Relaxed structures: W2B

Biaxial strain was applied to W2B in the (001) plane. Positive strain is tensile. The atoms and the rest of the lattice relaxed, so that the only stress is the imposed one.

W2B (I4/mcm), -1% biaxial strain in the (001) plane, relaxed in PBE:
{"group": "I4/mcm", "cell": {"a": 5.526, "c": 4.832}, "sites": [["B", "4a", 0, 0, 0.25], ["W", "8h", 0.1703, 0.3297, 0]]}

W2B (I4/mcm), -2% biaxial strain in the (001) plane, relaxed in PBE:
{"group": "I4/mcm", "cell": {"a": 5.47, "c": 4.881}, "sites": [["B", "4a", 0, 0, 0.25], ["W", "8h", 0.1707, 0.3293, 0]]}

W2B (I4/mcm), -3% biaxial strain in the (001) plane, relaxed in PBE:
{"group": "I4/mcm", "cell": {"a": 5.415, "c": 4.934}, "sites": [["B", "4a", 0, 0, 0.25], ["W", "8h", 0.1713, 0.3287, 0]]}

W2B (I4/mcm), -3% biaxial strain in the (001) plane, other dimensions held, relaxed in PBE:
{"group": "I4/mcm", "cell": {"a": 5.415, "c": 4.787}, "sites": [["B", "4a", 0, 0, 0.25], ["W", "8h", 0.1703, 0.3297, 0]]}
